Relaxed structures: NaCrS2

One point defect at a time was put into NaCrS2: S vacancy; Cr vacancy. The perfect cell has 28 atoms. Its lattice was held, and the atoms relaxed.

NaCrS2 (R-3m), spin-polarized, relaxed in r2SCAN (VASP):
{"group": "R-3m", "cell": {"a": 3.574, "c": 19.283}, "sites": [["Cr", "3a", 0, 0, 0], ["Na", "3b", 0, 0, 0.5], ["S", "6c", 0, 0, 0.2663]]}

A neutral S vacancy in NaCrS2 (R-3m), 28-atom cell, spin-polarized, relaxed in r2SCAN (VASP):
{"group": "R3", "cell": {"a": 9.457, "c": 19.283}, "sites": [["Cr", "3a", 0, 0, 0.2865], ["Cr", "9b", 0.048, 0.8082, 0.9504], ["Cr", "9b", 0.1426, 0.4281, 0.2863], ["Na", "3a", 0, 0, 0.7854], ["Na", "9b", 0.0484, 0.8101, 0.4526], ["Na", "9b", 0.1427, 0.4274, 0.7847], ["S", "3a", 0, 0, 0.5527], ["S", "9b", 0.0496, 0.8127, 0.2183], ["S", "9b", 0.0498, 0.8089, 0.6866], ["S", "9b", 0.142, 0.4258, 0.0202], ["S", "9b", 0.1449, 0.4312, 0.5535]]}

A neutral S vacancy in NaCrS2 (R-3m), 28-atom cell, spin-polarized, relaxed in PBEsol (GPAW):
{"group": "R3", "cell": {"a": 9.363, "c": 19.222}, "sites": [["Cr", "3a", 0, 0, 0.2866], ["Cr", "9b", 0.0478, 0.8082, 0.9502], ["Cr", "9b", 0.143, 0.428, 0.2862], ["Na", "3a", 0, 0, 0.7849], ["Na", "9b", 0.0491, 0.8107, 0.4527], ["Na", "9b", 0.1437, 0.4285, 0.7841], ["S", "3a", 0, 0, 0.5539], ["S", "9b", 0.0492, 0.8125, 0.22], ["S", "9b", 0.0499, 0.8088, 0.6851], ["S", "9b", 0.1421, 0.4255, 0.0188], ["S", "9b", 0.1449, 0.4315, 0.555]]}

A neutral Cr vacancy in NaCrS2 (R-3m), 28-atom cell, spin-polarized, relaxed in r2SCAN (VASP):
{"group": "R-3", "cell": {"a": 9.457, "c": 19.283}, "sites": [["Cr", "18f", 0.051, 0.8066, 0.6663], ["Na", "3b", 0, 0, 0.5], ["Na", "18f", 0.0532, 0.8195, 0.1634], ["S", "6c", 0, 0, 0.2687], ["S", "18f", 0.0453, 0.8077, 0.4004], ["S", "18f", 0.0536, 0.796, 0.9315]]}

A neutral Cr vacancy in NaCrS2 (R-3m), 28-atom cell, spin-polarized, relaxed in PBEsol (GPAW):
{"group": "R-3", "cell": {"a": 9.363, "c": 19.222}, "sites": [["Cr", "18f", 0.0519, 0.8056, 0.6665], ["Na", "3b", 0, 0, 0.5], ["Na", "18f", 0.0549, 0.822, 0.163], ["S", "6c", 0, 0, 0.2709], ["S", "18f", 0.0443, 0.808, 0.3987], ["S", "18f", 0.0547, 0.7916, 0.932]]}
